Orthorhombic Hf2ZrTaW4Si4 from first principles

This crystal was derived from HfTaW2Si2 (Fmm2; itself made from Ta2Si by substitution) by making a 2 + 2 superlattice of Ta and Zr (010) planes (on the ordered crystal's own axes).

Method
We optimised the atoms and lattice with plane-wave r2SCAN, keeping the symmetry. For comparison we relaxed it with the hybrid HSE06 and PBEsol.

Computing times, on virtual CPUs of a shared AMD EPYC server
Method | k-points | One run
r2SCAN | 8×8×2 | 3.4 min on 2 CPUs
PBEsol | 8×8×2 | 3.4 min on 2 CPUs
HSE06 | 8×8×2 | 2.7 min on 16 CPUs
One run is the wall time to compute the 24-atom cell from scratch, at fixed geometry with those k-points, plus any analysis of its bands, orbitals and charges, which differs between methods.

HSE06 tends to make a metal's bands too wide and its moments too large, so a GGA is often nearer to measurement. The density of states is a broadened average over interpolated bands, and can be 20% or more from the value at the Fermi level itself. The k-mesh alone can make changes of about 3% in the density of states, so its trend here is hardly resolved.

Structure
The crystal is orthorhombic, Aem2 (No. 39), with a = 17.696 Å, b = 5.082 Å, c = 8.481 Å. Its sites are Si 4b (1/2, 0, 0.500), 4a (0, 0, 0.003), 8d (0.2465, 0.003, 0.001); Hf 4c (0.6269, 1/4, 0.414), 4c (0.1231, 1/4, 0.409); Zr 4c (0.6269, 1/4, 0.089); Ta 4c (0.1232, 1/4, 0.081); W 4c (0.4543, 1/4, 0.249), 4c (0.0441, 1/4, 0.752), 4c (0.2910, 1/4, 0.251), 4c (0.2012, 1/4, 0.751).

Stability
At 0 K, the machine-learned potential PET-OMat-S finds no imaginary vibration at the zone centre.

Properties
Formation energy (eV/atom): r2SCAN gives −0.412, HSE06 gives −0.411, PBEsol gives −0.453
Volume per atom (Å³): r2SCAN gives 15.89, HSE06 gives 15.86, PBEsol gives 15.69
Density of states within 0.4 eV of E_F (states/eV per atom): r2SCAN gives 0.62, HSE06 gives 0.51, PBEsol gives 0.66

It has no band gap in r2SCAN. It has none in HSE06 either.